LiZnAs (P63mc)

This crystal was built from CuZnAs (P63mc) by replacing Cu by Li.

Method
Structure relaxed by PBEsol in the program VASP. Also run on that structure: the hybrid HSE06 (VASP). Relaxed separately: the machine-learned potential PET-OMat-S.

Computing times, on virtual CPUs of a shared Intel Xeon server
Method | k-points | One run
PBEsol (VASP) | 11×11×6 | 73 s on 1 CPU
M11-L (VASP) | 11×11×6 | 21 min on 2 CPUs
HSE06 (VASP) | 10×10×6 | 11 min on 16 CPUs
RPA@r2SCAN (VASP) | n/a | 2.1 h on 16 CPUs
PET-OMat-S | n/a | under 1 s on 1 CPU
One run is the wall time to compute the 6-atom cell from scratch, at fixed geometry with those k-points, plus any analysis of its bands, orbitals and charges, which differs between methods. HSE06 (VASP) takes its exact exchange from every second k-point along each axis. The RPA's time for a cell covers about twenty starts of its program, on the primitive cell and several k-meshes, which count as one run.

An atom moved by 0.9 Å as the cell relaxed, so its bonds may not be those that it was built with.

Structure
The crystal is hexagonal (P63mc). Its primitive cell in JSON:
{"lattice_angstrom": [[0.0, -3.5705, 2.0614], [0.0, 3.5705, 2.0614], [-6.6586, 0.0, 0.0]], "species": ["Li", "Li", "Zn", "Zn", "As", "As"], "fractional": [[0.0, 0.0, 0.8665], [0.0, 0.0, 0.3665], [0.3333, 0.6667, 0.1634], [0.6667, 0.3333, 0.6634], [0.3333, 0.6667, 0.5484], [0.6667, 0.3333, 0.0484]]}

Properties
Property | Method and value
Band gap (eV) | PBEsol gives 0.59, HSE06 gives 1.38
Formation energy (eV/atom) | PBEsol gives −0.488, PET-OMat-S gives −0.493
Volume per atom (Å³) | PBEsol gives 16.34, PET-OMat-S gives 17.08
Bulk modulus (GPa) | PBEsol gives 63, PET-OMat-S gives 53
Harmonic-mean electron mass (m_e) | PBEsol gives 0.154
Harmonic-mean hole mass (m_e) | PBEsol gives 0.15

In PBEsol the gap is nearly direct; the valence edge is mainly As p; the conduction edge is mainly Zn s and As s.

Experiment
A sample of this composition has been made, with a cell that fits F-43m (Montag et al., 2015).

Stability
At 0 K, PBEsol finds no imaginary vibration at the zone centre. The RPA's numerical error is about 5 meV per atom in a crystal with a clear gap and 15 in one without, or at times three times that, so it doesn't resolve smaller differences. In RPA@r2SCAN (VASP), at the PBEsol geometry and so with some strain energy, this crystal's formation energy from the elements is −0.586 eV/atom.